Relaxed structures: S8O

Hydrostatic pressure was applied to S8O. The atoms and the lattice relaxed at each pressure.

S8O (Pca21), relaxed in r2SCAN+D3(BJ) (VASP):
{"group": "Pca2_1", "cell": {"a": 13.167, "b": 7.995, "c": 7.912}, "sites": [["O", "4a", 0.1818, 0.8092, 0.8132], ["S", "4a", 0.0219, 0.0269, 0.0009], ["S", "4a", 0.0309, 0.5334, 0.4919], ["S", "4a", 0.0911, 0.1403, 0.5696], ["S", "4a", 0.0927, 0.3231, 0.3893], ["S", "4a", 0.1207, 0.4529, 0.9209], ["S", "4a", 0.1454, 0.9848, 0.139], ["S", "4a", 0.204, 0.5661, 0.097], ["S", "4a", 0.2352, 0.813, 0.9775]]}

S8O (Pca21), relaxed in rev-vdW-DF2 (VASP):
{"group": "Pca2_1", "cell": {"a": 13.127, "b": 7.975, "c": 7.897}, "sites": [["O", "4a", 0.1802, 0.8083, 0.8121], ["S", "4a", 0.0217, 0.0306, 0.9996], ["S", "4a", 0.0329, 0.5368, 0.492], ["S", "4a", 0.0932, 0.1391, 0.5713], ["S", "4a", 0.0946, 0.3234, 0.3875], ["S", "4a", 0.1212, 0.4496, 0.9194], ["S", "4a", 0.1457, 0.9895, 0.1416], ["S", "4a", 0.2043, 0.5625, 0.0999], ["S", "4a", 0.2366, 0.8133, 0.9762]]}

S8O (Pca21), at 2 GPa, relaxed in r2SCAN+D3(BJ) (VASP):
{"group": "Pca2_1", "cell": {"a": 12.658, "b": 7.752, "c": 7.556}, "sites": [["O", "4a", 0.1727, 0.8112, 0.801], ["S", "4a", 0.0153, 0.0354, 0.0041], ["S", "4a", 0.0356, 0.5441, 0.4929], ["S", "4a", 0.0953, 0.1431, 0.586], ["S", "4a", 0.0986, 0.3248, 0.3909], ["S", "4a", 0.1217, 0.445, 0.9196], ["S", "4a", 0.1489, 0.0014, 0.1365], ["S", "4a", 0.2046, 0.5709, 0.1017], ["S", "4a", 0.2351, 0.8191, 0.9667]]}

S8O (Pca21), at 2 GPa, relaxed in rev-vdW-DF2 (VASP):
{"group": "Pca2_1", "cell": {"a": 12.614, "b": 7.752, "c": 7.516}, "sites": [["O", "4a", 0.1706, 0.8107, 0.7993], ["S", "4a", 0.0147, 0.038, 0.0019], ["S", "4a", 0.0373, 0.5473, 0.4941], ["S", "4a", 0.0971, 0.1429, 0.589], ["S", "4a", 0.1003, 0.3254, 0.3891], ["S", "4a", 0.1226, 0.4429, 0.918], ["S", "4a", 0.1493, 0.0075, 0.1383], ["S", "4a", 0.2054, 0.5693, 0.1051], ["S", "4a", 0.2366, 0.8202, 0.9646]]}

S8O (Pca21), at 4 GPa, relaxed in r2SCAN+D3(BJ) (VASP):
{"group": "Pca2_1", "cell": {"a": 12.352, "b": 7.642, "c": 7.344}, "sites": [["O", "4a", 0.1679, 0.8122, 0.7949], ["S", "4a", 0.012, 0.0388, 0.0043], ["S", "4a", 0.0379, 0.549, 0.4941], ["S", "4a", 0.0963, 0.1454, 0.5958], ["S", "4a", 0.1016, 0.3255, 0.3916], ["S", "4a", 0.1227, 0.4426, 0.9192], ["S", "4a", 0.1516, 0.0125, 0.1331], ["S", "4a", 0.2051, 0.5756, 0.1052], ["S", "4a", 0.2357, 0.8229, 0.9612]]}

S8O (Pca21), at 4 GPa, relaxed in rev-vdW-DF2 (VASP):
{"group": "Pca2_1", "cell": {"a": 12.291, "b": 7.659, "c": 7.29}, "sites": [["O", "4a", 0.1655, 0.8126, 0.7928], ["S", "4a", 0.0108, 0.0406, 0.0013], ["S", "4a", 0.0394, 0.5522, 0.4961], ["S", "4a", 0.0977, 0.1465, 0.6005], ["S", "4a", 0.1035, 0.3265, 0.3904], ["S", "4a", 0.1239, 0.4421, 0.9178], ["S", "4a", 0.1524, 0.021, 0.1331], ["S", "4a", 0.2061, 0.5765, 0.1089], ["S", "4a", 0.2374, 0.8254, 0.9584]]}

S8O (Pca21), at 6 GPa, relaxed in r2SCAN+D3(BJ) (VASP):
{"group": "Pca2_1", "cell": {"a": 12.125, "b": 7.569, "c": 7.188}, "sites": [["O", "4a", 0.1647, 0.8129, 0.7912], ["S", "4a", 0.01, 0.0406, 0.0037], ["S", "4a", 0.0394, 0.5524, 0.4952], ["S", "4a", 0.0962, 0.1475, 0.603], ["S", "4a", 0.1035, 0.3261, 0.3919], ["S", "4a", 0.1237, 0.4415, 0.9187], ["S", "4a", 0.154, 0.021, 0.1301], ["S", "4a", 0.2057, 0.5792, 0.1079], ["S", "4a", 0.2366, 0.8255, 0.9578]]}

S8O (Pca21), at 6 GPa, relaxed in rev-vdW-DF2 (VASP):
{"group": "Pca2_1", "cell": {"a": 12.053, "b": 7.595, "c": 7.129}, "sites": [["O", "4a", 0.1622, 0.8136, 0.789], ["S", "4a", 0.0085, 0.0418, 0.0005], ["S", "4a", 0.0407, 0.5557, 0.4975], ["S", "4a", 0.0971, 0.1496, 0.6088], ["S", "4a", 0.1053, 0.3274, 0.3908], ["S", "4a", 0.125, 0.4417, 0.9175], ["S", "4a", 0.1551, 0.0306, 0.129], ["S", "4a", 0.2068, 0.5813, 0.1117], ["S", "4a", 0.2386, 0.8287, 0.9546]]}

S8O (Pca21), at 8 GPa, relaxed in r2SCAN+D3(BJ) (VASP):
{"group": "Pca2_1", "cell": {"a": 11.943, "b": 7.51, "c": 7.066}, "sites": [["O", "4a", 0.1623, 0.8134, 0.7887], ["S", "4a", 0.0087, 0.042, 0.0033], ["S", "4a", 0.0405, 0.5549, 0.4959], ["S", "4a", 0.0957, 0.1494, 0.6085], ["S", "4a", 0.1049, 0.3264, 0.3917], ["S", "4a", 0.1243, 0.4408, 0.9181], ["S", "4a", 0.1562, 0.0274, 0.1277], ["S", "4a", 0.2061, 0.5819, 0.11], ["S", "4a", 0.2376, 0.8275, 0.9554]]}

S8O (Pca21), at 8 GPa, relaxed in rev-vdW-DF2 (VASP):
{"group": "Pca2_1", "cell": {"a": 11.86, "b": 7.545, "c": 7.005}, "sites": [["O", "4a", 0.1598, 0.8144, 0.7869], ["S", "4a", 0.0071, 0.0425, 0.9998], ["S", "4a", 0.0417, 0.5584, 0.4986], ["S", "4a", 0.0963, 0.1523, 0.6143], ["S", "4a", 0.1064, 0.3281, 0.3902], ["S", "4a", 0.1259, 0.441, 0.917], ["S", "4a", 0.1573, 0.037, 0.1265], ["S", "4a", 0.2072, 0.5845, 0.1139], ["S", "4a", 0.2398, 0.8308, 0.9523]]}
